Relaxed structures: MnFe2Ni3

Biaxial strain was applied to MnFe2Ni3 in the (001) plane. Positive strain is tensile. The atoms and the rest of the lattice relaxed, so that the only stress is the imposed one.

MnFe2Ni3 (P4/mmm), spin-polarized, relaxed in PBE (VASP):
{"group": "P4/mmm", "cell": {"a": 2.504, "c": 10.788}, "sites": [["Fe", "2g", 0, 0, 0.1665], ["Mn", "1b", 0, 0, 0.5], ["Ni", "1c", 0.5, 0.5, 0], ["Ni", "2h", 0.5, 0.5, 0.3341]]}

MnFe2Ni3 (P4/mmm), -1% biaxial strain in the (001) plane, spin-polarized, relaxed in PBEsol (GPAW):
{"group": "P4/mmm", "cell": {"a": 2.428, "c": 10.796}, "sites": [["Fe", "2g", 0, 0, 0.1668], ["Mn", "1b", 0, 0, 0.5], ["Ni", "1c", 0.5, 0.5, 0], ["Ni", "2h", 0.5, 0.5, 0.336]]}

MnFe2Ni3 (P4/mmm), -1% biaxial strain in the (001) plane, spin-polarized, relaxed in PBE (VASP):
{"group": "P4/mmm", "cell": {"a": 2.479, "c": 10.882}, "sites": [["Fe", "2g", 0, 0, 0.1666], ["Mn", "1b", 0, 0, 0.5], ["Ni", "1c", 0.5, 0.5, 0], ["Ni", "2h", 0.5, 0.5, 0.3346]]}

MnFe2Ni3 (P4/mmm), -1% biaxial strain in the (001) plane, spin-polarized, relaxed in LDA (SIESTA):
{"group": "P4/mmm", "cell": {"a": 2.374, "c": 10.738}, "sites": [["Fe", "2g", 0, 0, 0.1667], ["Mn", "1b", 0, 0, 0.5], ["Ni", "1c", 0.5, 0.5, 0], ["Ni", "2h", 0.5, 0.5, 0.3361]]}

MnFe2Ni3 (P4/mmm), -0.5% biaxial strain in the (001) plane, spin-polarized, relaxed in PBEsol (GPAW):
{"group": "P4/mmm", "cell": {"a": 2.44, "c": 10.746}, "sites": [["Fe", "2g", 0, 0, 0.1668], ["Mn", "1b", 0, 0, 0.5], ["Ni", "1c", 0.5, 0.5, 0], ["Ni", "2h", 0.5, 0.5, 0.336]]}

MnFe2Ni3 (P4/mmm), -0.5% biaxial strain in the (001) plane, spin-polarized, relaxed in PBE (VASP):
{"group": "P4/mmm", "cell": {"a": 2.491, "c": 10.834}, "sites": [["Fe", "2g", 0, 0, 0.1666], ["Mn", "1b", 0, 0, 0.5], ["Ni", "1c", 0.5, 0.5, 0], ["Ni", "2h", 0.5, 0.5, 0.3344]]}

MnFe2Ni3 (P4/mmm), -0.5% biaxial strain in the (001) plane, spin-polarized, relaxed in LDA (SIESTA):
{"group": "P4/mmm", "cell": {"a": 2.386, "c": 10.684}, "sites": [["Fe", "2g", 0, 0, 0.1666], ["Mn", "1b", 0, 0, 0.5], ["Ni", "1c", 0.5, 0.5, 0], ["Ni", "2h", 0.5, 0.5, 0.3361]]}

MnFe2Ni3 (P4/mmm), +0.5% biaxial strain in the (001) plane, spin-polarized, relaxed in PBEsol (GPAW):
{"group": "P4/mmm", "cell": {"a": 2.465, "c": 10.649}, "sites": [["Fe", "2g", 0, 0, 0.1668], ["Mn", "1b", 0, 0, 0.5], ["Ni", "1c", 0.5, 0.5, 0], ["Ni", "2h", 0.5, 0.5, 0.3359]]}

MnFe2Ni3 (P4/mmm), +0.5% biaxial strain in the (001) plane, spin-polarized, relaxed in PBE (VASP):
{"group": "P4/mmm", "cell": {"a": 2.516, "c": 10.744}, "sites": [["Fe", "2g", 0, 0, 0.1664], ["Mn", "1b", 0, 0, 0.5], ["Ni", "1c", 0.5, 0.5, 0], ["Ni", "2h", 0.5, 0.5, 0.3333]]}

MnFe2Ni3 (P4/mmm), +1% biaxial strain in the (001) plane, spin-polarized, relaxed in PBEsol (GPAW):
{"group": "P4/mmm", "cell": {"a": 2.477, "c": 10.601}, "sites": [["Fe", "2g", 0, 0, 0.1667], ["Mn", "1b", 0, 0, 0.5], ["Ni", "1c", 0.5, 0.5, 0], ["Ni", "2h", 0.5, 0.5, 0.3359]]}

MnFe2Ni3 (P4/mmm), +1% biaxial strain in the (001) plane, spin-polarized, relaxed in PBE (VASP) (doubtful):
{"group": "P4/mmm", "cell": {"a": 2.529, "c": 10.72}, "sites": [["Fe", "2g", 0, 0, 0.1658], ["Mn", "1b", 0, 0, 0.5], ["Ni", "1c", 0.5, 0.5, 0], ["Ni", "2h", 0.5, 0.5, 0.331]]}

MnFe2Ni3 (P4/mmm), +1% biaxial strain in the (001) plane, other dimensions held, spin-polarized, relaxed in PBEsol (GPAW):
{"group": "P4/mmm", "cell": {"a": 2.477, "c": 10.697}, "sites": [["Fe", "2g", 0, 0, 0.1668], ["Mn", "1b", 0, 0, 0.5], ["Ni", "1c", 0.5, 0.5, 0], ["Ni", "2h", 0.5, 0.5, 0.336]]}

MnFe2Ni3 (P4/mmm), +1% biaxial strain in the (001) plane, other dimensions held, spin-polarized, relaxed in PBE (VASP) (doubtful):
{"group": "P4/mmm", "cell": {"a": 2.529, "c": 10.787}, "sites": [["Fe", "2g", 0, 0, 0.1658], ["Mn", "1b", 0, 0, 0.5], ["Ni", "1c", 0.5, 0.5, 0], ["Ni", "2h", 0.5, 0.5, 0.3309]]}

MnFe2Ni3 (P4/mmm), +1% biaxial strain in the (001) plane, other dimensions held, spin-polarized, relaxed in LDA (SIESTA):
{"group": "P4/mmm", "cell": {"a": 2.422, "c": 10.633}, "sites": [["Fe", "2g", 0, 0, 0.1665], ["Mn", "1b", 0, 0, 0.5], ["Ni", "1c", 0.5, 0.5, 0], ["Ni", "2h", 0.5, 0.5, 0.3362]]}
